Relaxed structures: CrMoO6

Biaxial strain was applied to CrMoO6 in the (001) plane. Positive strain is tensile. Indices refer to the conventional cell of the ordered crystal (P21/m). The atoms and the rest of the lattice relaxed, so that the only stress is the imposed one.

CrMoO6 (P21/m), -0.75% biaxial strain in the (001) plane, relaxed in rev-vdW-DF2 (VASP):
{"group": "P2_1/m", "cell": {"a": 4.011, "b": 3.548, "c": 13.803, "beta": 90.17}, "sites": [["Cr", "2e", 0.1115, 0.75, 0.0902], ["Mo", "2e", 0.4169, 0.75, 0.6106], ["O", "2e", 0.0101, 0.25, 0.0572], ["O", "2e", 0.0171, 0.25, 0.404], ["O", "2e", 0.0327, 0.75, 0.2026], ["O", "2e", 0.4662, 0.75, 0.7318], ["O", "2e", 0.4905, 0.75, 0.4336], ["O", "2e", 0.4931, 0.25, 0.9179]]}

CrMoO6 (P21/m), -1.5% biaxial strain in the (001) plane, relaxed in rev-vdW-DF2 (VASP):
{"group": "P2_1/m", "cell": {"a": 3.981, "b": 3.522, "c": 13.969, "beta": 90.07}, "sites": [["Cr", "2e", 0.1088, 0.75, 0.0906], ["Mo", "2e", 0.4208, 0.75, 0.6114], ["O", "2e", 0.0062, 0.25, 0.0574], ["O", "2e", 0.0169, 0.25, 0.4035], ["O", "2e", 0.0328, 0.75, 0.2019], ["O", "2e", 0.4669, 0.75, 0.7313], ["O", "2e", 0.4876, 0.75, 0.4337], ["O", "2e", 0.4925, 0.25, 0.9185]]}

CrMoO6 (P21/m), -2.25% biaxial strain in the (001) plane, relaxed in rev-vdW-DF2 (VASP):
{"group": "P2_1/m", "cell": {"a": 3.95, "b": 3.495, "c": 14.161, "beta": 90.06}, "sites": [["Cr", "2e", 0.1057, 0.25, 0.9089], ["Mo", "2e", 0.425, 0.25, 0.3876], ["O", "2e", 0.002, 0.75, 0.9424], ["O", "2e", 0.0165, 0.75, 0.5971], ["O", "2e", 0.0327, 0.25, 0.799], ["O", "2e", 0.4678, 0.25, 0.2693], ["O", "2e", 0.4849, 0.25, 0.5662], ["O", "2e", 0.4923, 0.75, 0.081]]}

CrMoO6 (P21/m), -2.25% biaxial strain in the (001) plane, other dimensions held, relaxed in rev-vdW-DF2 (VASP):
{"group": "P2_1/m", "cell": {"a": 3.95, "b": 3.495, "c": 13.644, "beta": 90.25}, "sites": [["Cr", "2e", 0.1082, 0.75, 0.0934], ["Mo", "2e", 0.4206, 0.75, 0.6144], ["O", "2e", 0.0034, 0.25, 0.0593], ["O", "2e", 0.0204, 0.25, 0.4016], ["O", "2e", 0.0363, 0.75, 0.2075], ["O", "2e", 0.4652, 0.75, 0.7372], ["O", "2e", 0.4872, 0.75, 0.4326], ["O", "2e", 0.4903, 0.25, 0.9168]]}
